Computed properties of ZrTa2AlC4 (P1)

This crystal was modelled from HfTa2AlC4 (C2/m; itself made from HfTiC2 by substitution) by rearranging the Hf and Ta atoms into a pattern of space group P1, then replacing Hf by Zr.

r2SCAN: meta-GGA DFT (VASP), gave the structure
PBEsol: plane-wave DFT (VASP), relaxed for itself
MACE-MPA-0: machine-learned potential, relaxed for itself

Computing times, on virtual CPUs of a shared Intel Xeon server
Method | k-points | One run
r2SCAN (VASP) | 6×6×6 | 4.2 min on 8 CPUs
PBEsol (VASP) | 6×6×6 | 2.4 min on 6 CPUs
MACE-MPA-0 | n/a | under 1 s on 1 CPU
One run is the wall time to compute the 16-atom cell from scratch, at fixed geometry with those k-points, plus any analysis of its bands, orbitals and charges, which differs between methods.

The formation energy's elemental references include diamond-cubic C. The density of states is a broadened average over interpolated bands, and can be 20% or more from the value at the Fermi level itself.

The crystal is triclinic (P1). Its primitive cell in POSCAR format:
ZrTa2AlC4
1.0
-5.2494 -1.5854 -0.0233
0.9516 3.167 -5.415
0.9507 -3.1714 -5.4178
C Al Zr Ta
8 2 2 4
Direct
0.2507 0.25 0.1251
0.2515 0.7503 0.6245
0.7531 0.2514 0.8594
0.7594 0.7431 0.3774
0.2488 0.7496 0.1252
0.2457 0.25 0.6268
0.7443 0.7555 0.8738
0.7497 0.2507 0.3858
0.0012 0.9998 0.0027
0.9986 0.5011 0.4994
0.9961 0.4997 0.9999
0.5008 0.9975 0.2478
0.001 0.0015 0.5026
0.4913 0.4945 0.7487
0.5056 0.5042 0.25
0.5023 0.0011 0.7507

At 0 K, MACE-MPA-0 finds no imaginary vibration at the zone centre.

Property | r2SCAN | PBEsol | MACE-MPA-0
Formation energy (eV/atom) | −0.565 | −0.467 | −0.427
Volume per atom (Å³) | 11.27 | 11.09 | 11.43
Bulk modulus (GPa) | n/a | n/a | 282
Density of states within 0.4 eV of E_F (states/eV per atom) | 0.17 | 0.19 | n/a

It has no band gap in r2SCAN, and the states at the Fermi level are mainly Ta d and C p.